Computed properties of Ir2PdMg3 (Cmmm)

This crystal was modelled from Ir2AuZn3 (Cmmm) by replacing Au by Pd, then replacing Zn by Mg.

r2SCAN: meta-GGA DFT (our DFT code), gave the structure
HSE06: hybrid DFT (our DFT code), relaxed for itself
PBEsol: plane-wave DFT (our DFT code), relaxed for itself
SevenNet-0: machine-learned potential, relaxed for itself

Computing times, on virtual CPUs of a shared AMD EPYC server
Method | k-points | One run
r2SCAN (our DFT code) | 9×9×11 | 62 s on 1 CPU
r2SCAN (VASP) | 9×9×11 | not given
PBEsol (our DFT code) | 9×9×11 | 43 s on 1 CPU
r2SCAN+rVV10 (VASP) | 9×9×11 | not given
MS0 (VASP) | 9×9×11 | not given
HSE06 (our DFT code) | 7×7×9 | 52 s on 6 CPUs
SevenNet-0 | n/a | under 1 s on 1 CPU
One run is the wall time to compute the 6-atom cell from scratch, at fixed geometry with those k-points, plus any analysis of its bands, orbitals and charges, which differs between methods.

HSE06 tends to make a metal's bands too wide and its moments too large, so a GGA is often nearer to measurement. The density of states is a broadened average over interpolated bands, and can be 20% or more from the value at the Fermi level itself.

Formation energy (eV/atom): r2SCAN gives −0.459, HSE06 gives −0.538, PBEsol gives −0.368, SevenNet-0 gives −0.450
Volume per atom (Å³): r2SCAN gives 14.97, HSE06 gives 14.93, PBEsol gives 14.86, SevenNet-0 gives 15.45
Bulk modulus (GPa): HSE06 gives 139, PBEsol gives 139, SevenNet-0 gives 127
Density of states at E_F (states/eV per atom): r2SCAN gives 0.37, HSE06 gives 0.29, PBEsol gives 0.46
Shear modulus (GPa): HSE06 gives 73, PBEsol gives 66, SevenNet-0 gives 25
Debye temperature from elasticity (K): HSE06 gives 356, PBEsol gives 338, SevenNet-0 gives 213
Highest phonon at Γ (cm⁻¹): r2SCAN gives 331, HSE06 gives 328, PBEsol gives 331, SevenNet-0 gives 289

It has no band gap in r2SCAN. It has none in HSE06 either.

At 0 K, r2SCAN finds no imaginary vibration at the zone centre.

The crystal is orthorhombic (Cmmm). Its primitive cell in extended XYZ format, in Å:
6
Lattice="2.179 -6.5479 0 2.179 6.5479 0 0 0 3.1487" pbc="T T T"
Mg 2.179 0 1.574
Mg 2.179 -4.335 1.574
Mg 2.179 4.335 1.574
Ir 2.179 -2.166 0
Ir 2.179 2.166 0
Pd 0 0 0